Crystal record: MoCo5 (P-62m)

This crystal was built from MnCo5 (P-62m) by replacing Mn by Cu, then replacing Cu by Mo.

The geometry is from r2SCAN (our DFT code, 500 eV cutoff) under symmetry constraints. Values from the hybrid HSE06 (our DFT code), PBEsol (our DFT code) and the machine-learned potential PET-OMat-S follow a separate relaxation.

Computing times, on virtual CPUs of a shared AMD EPYC server
Method | k-points | One run
r2SCAN (our DFT code) | 11×11×10 | 2.4 min on 1 CPU
PBEsol (our DFT code) | 11×11×10 | 85 s on 1 CPU
r2SCAN+SOC (VASP) | 11×11×10 | not given
r2SCAN (our DFT code, second run) | 11×11×10 | 96 s on 1 CPU
mBEEF (VASP) | 11×11×10 | not given
HSE06 (our DFT code) | 9×9×8 | 67 s on 12 CPUs
PET-OMat-S | n/a | under 1 s on 1 CPU
PBEsol+DMFT (w2dynamics) | 16×16×16 | not given
One run is the wall time to compute the 6-atom cell from scratch, at fixed geometry with those k-points, plus any analysis of its bands, orbitals and charges, which differs between methods. DMFT's k-points and times are for primitive cells, which can have fewer atoms, and one run covers its bands and all the iterations of its loop.

r2SCAN tends to overstate a metal's moments. HSE06 tends to make a metal's bands too wide and its moments too large, so a GGA is often nearer to measurement. The density of states is a broadened average over interpolated bands, and can be 20% or more from the value at the Fermi level itself. The spins were started parallel, and another order may lie lower.

The crystal is hexagonal (P-62m). Its primitive cell in extended XYZ format, in Å:
6
Lattice="4.3732 0 0 -2.1866 3.7873 0 0 0 4.1001" pbc="T T T"
Mo 0 0 0
Co 0 2.525 0
Co 2.187 1.262 0
Co 1.53 0 2.05
Co 1.422 2.462 2.05
Co -0.765 1.325 2.05

Property | Method and value
Formation energy (eV/atom) | PBEsol gives 0.002, PET-OMat-S gives 0.025
Spin moment per atom (μB) | HSE06 gives 1.49, PBEsol gives 0.63
Volume per atom (Å³) | PBEsol gives 10.86, PET-OMat-S gives 11.26
Bulk modulus (GPa) | PBEsol gives 269, PET-OMat-S gives 184
Density of states at E_F (states/eV per atom) | HSE06 gives 0.32, PBEsol gives 1.06
Shear modulus (GPa) | PBEsol gives 131, PET-OMat-S gives 103
Debye temperature from elasticity (K) | PBEsol gives 545, PET-OMat-S gives 483
Highest phonon at Γ (cm⁻¹) | PBEsol gives 299, PET-OMat-S gives 265

The force field EAM disagrees on the shear modulus, giving 35 GPa. The hybrid HISS in our DFT code has no result, as its electronic state failed the program's own checks. Dynamical mean-field theory (PBEsol+DMFT in w2dynamics; U = 7.3 eV and J = 0.88 eV on Co d; U = 3.2 eV and J = 0.53 eV on Mo d) describes the paramagnet at 600 K. Such results depend on U and J. The paramagnet is a Fermi liquid. It has a mass enhancement of 1.7 and no large unscreened d moment.

At 0 K, r2SCAN finds no imaginary vibration at the zone centre. In r2SCAN it is unstable against its elements.